Relaxed structures: MnFe2PtNi8

In MnFe2PtNi8, every Ni atom was replaced by Co or Pd. Each began in the structure of MnFe2PtNi8, and the atoms and the lattice relaxed within its symmetry.

MnFe2PtPd8 (Pmm2), held on the lattice of MnFe2PtNi8, spin-polarized, relaxed in PBEsol:
{"group": "Pmm2", "cell": {"a": 3.55, "b": 3.556, "c": 10.59}, "sites": [["Fe", "1a", 0, 0, 0.0018], ["Fe", "1a", 0, 0, 0.3332], ["Mn", "1a", 0, 0, 0.6651], ["Pd", "1b", 0, 0.5, 0.1675], ["Pd", "1b", 0, 0.5, 0.498], ["Pd", "1c", 0.5, 0, 0.1676], ["Pd", "1c", 0.5, 0, 0.4976], ["Pd", "1c", 0.5, 0, 0.8345], ["Pd", "1d", 0.5, 0.5, 0.0024], ["Pd", "1d", 0.5, 0.5, 0.3326], ["Pd", "1d", 0.5, 0.5, 0.665], ["Pt", "1b", 0, 0.5, 0.8347]]}
